Crystal record: C6H9Br2NO6 (Cc)

C6H9Br2NO6 was modelled from C6H9Cl2NO6 (Cc) by replacing Cl by Br.

HSE06+D3: hybrid DFT (VASP), gave the structure
r2SCAN+D3(BJ): meta-GGA DFT (our DFT code), relaxed for itself

Computing times, on virtual CPUs of a shared AMD EPYC server
Method | k-points | One run
HSE06+D3 (VASP) | 2×2×3 | not given
r2SCAN+D3(BJ) (our DFT code) | 3×3×4 | 3.6 min on 1 CPU
r2SCAN+D3(BJ)-ATM (our DFT code) | 3×3×4 | 1.9 min on 1 CPU
DD-RSH-CAM (our DFT code) | 2×2×2 | 85 s on 2 CPUs
One run is the wall time to compute the 48-atom cell from scratch, at fixed geometry with those k-points, plus any analysis of its bands, orbitals and charges, which differs between methods. One run of DD-RSH-CAM (our DFT code) leaves out the run for its permittivity. Semilocal runs correct the energies, forces and stresses of HSE06+D3 (VASP) for a coarse k-mesh, and a single run's time leaves them out.

The formation energy's elemental references include the Br2 molecule and diamond-cubic C. HSE06+D3 (VASP): In tests on layered crystals, this functional mostly had a layer's own lattice within 1%, but put the layers 2 to 3% too far apart. The HSE06+D3 k-mesh is coarse, which can put its gap about 0.05 eV off.

Property | HSE06+D3 | r2SCAN+D3(BJ)
Band gap (eV) | 2.27 | 1.50
Formation energy (eV/atom) | n/a | −0.657
Volume per atom (Å³) | 10.67 | 10.38

In HSE06+D3 the gap is nearly direct. The hybrid DD-RSH-CAM in our DFT code disagrees on the band gap, giving 3.59 eV. Local-orbital LDA in the program CP2K disagrees on the volume per atom, giving 9.48 Å³.

Monoclinic, Cc (No. 9), with a = 9.544 Å, b = 16.296 Å, c = 6.688 Å, β = 100.2°
H 4a (0.035, 0.6739, 0.085), 4a (0.336, 0.1624, 0.839), 4a (0.431, 0.2371, 0.798), 4a (0.092, 0.4551, 0.099), 4a (0.103, 0.7396, 0.270), 4a (0.379, 0.0274, 0.451), 4a (0.059, 0.6439, 0.333), 4a (0.199, 0.6572, 0.220), 4a (0.486, 0.1132, 0.651)
C 4a (0.084, 0.0799, 0.808), 4a (0.365, 0.5054, 0.233), 4a (0.459, 0.5823, 0.264), 4a (0.173, 0.0028, 0.845), 4a (0.435, 0.4295, 0.257), 4a (0.110, 0.0726, 0.318)
N 4a (0.099, 0.6788, 0.227)
O 4a (0.399, 0.6494, 0.244), 4a (0.148, 0.1468, 0.825), 4a (0.307, 0.0187, 0.899), 4a (0.235, 0.5171, 0.188), 4a (0.434, 0.1792, 0.835), 4a (0.007, 0.4231, 0.042)
Br 4a (0.325, 0.3342, 0.216), 4a (0.217, 0.1688, 0.352)